Computed properties of Ga4Se4TeS (Imm2)

This crystal was built from Ga2Se2Te (I41md) by making a 1 + 1 superlattice of Te and S (001) planes.

We optimised the atoms and lattice with plane-wave r2SCAN in VASP, keeping the symmetry. For comparison we relaxed it with the hybrid HSE06 (VASP) and PBEsol (GPAW).

Computing times, on virtual CPUs of a shared Intel Xeon server
Method | k-points | One run
r2SCAN (VASP) | 5×5×5 | not given
PBEsol (GPAW) | 5×5×5 | 1.9 min on 2 CPUs
r2SCAN+rVV10 (VASP) | 5×5×5 | not given
HSE06 (VASP) | 2×2×2 | not given
B3LYP (VASP) | 3×3×3 | not given
One run is the wall time to compute the 10-atom cell from scratch, at fixed geometry with those k-points, plus any analysis of its bands, orbitals and charges, which differs between methods. Semilocal runs correct the energies, forces and stresses of HSE06 (VASP) for a coarse k-mesh, and a single run's time leaves them out.

Spin-orbit coupling is left out of the properties listed below, though the crystal holds Te. The formation energy's elemental references include the S8 molecule. Optical values are for the mean permittivity over polarisations, from direct transitions, broadened by 0.1 eV or more, and lack excitons, local fields and phonons. They have a k-mesh of their own (8×8×8), which can leave them a few per cent off. For HSE06 they come from its own bands, often on a coarser mesh. The onset of absorption is not the band gap. In tests on known crystals, it was typically 23% too low in PBEsol and 8% too low in r2SCAN, but 9% too high with the hybrid HSE06. In tests on transparent crystals, the index at 589 nm was typically 11% too high in PBEsol and 6% too high in r2SCAN, and 3 or 4% off with the hybrid HSE06. The HSE06 k-mesh is coarse, which can put its gap about 0.1 eV off.

The crystal is orthorhombic (Imm2). Its primitive cell in extended XYZ format, in Å:
10
Lattice="7.0309 0 0 0 7.3166 0 -3.5155 3.6583 5.5194" pbc="T T T"
Ga 3.515 5.32 5.49
Ga -1.656 3.658 2.75
Ga 3.515 9.313 5.49
Ga 1.656 3.658 2.75
Se 0 1.85 2.385
Se -1.718 3.658 5.173
Se 0 5.467 2.385
Se 1.718 3.658 5.173
S 3.515 3.658 1.507
Te 3.515 7.317 3.886

Band gap (eV): r2SCAN gives 2.06, HSE06 gives 2.64, PBEsol gives 1.59
Formation energy (eV/atom): r2SCAN gives −0.660, HSE06 gives −0.667, PBEsol gives −0.522
Volume per atom (Å³): r2SCAN gives 28.39, HSE06 gives 28.67, PBEsol gives 27.87
Onset of strong absorption (10 per μm), in eV: r2SCAN gives 3.03, HSE06 gives 3.59, PBEsol gives 2.57
Reflectance at 589 nm (%): r2SCAN gives 21.9, HSE06 gives 18.4, PBEsol gives 26.6
Refractive index at 589 nm: r2SCAN gives 2.76, HSE06 gives 2.50, PBEsol gives 3.13

In r2SCAN the gap is indirect; the valence edge is mainly Se p and Te p; the conduction edge is mainly Ga s and Se p.

At 0 K, PBEsol finds no imaginary vibration at the zone centre.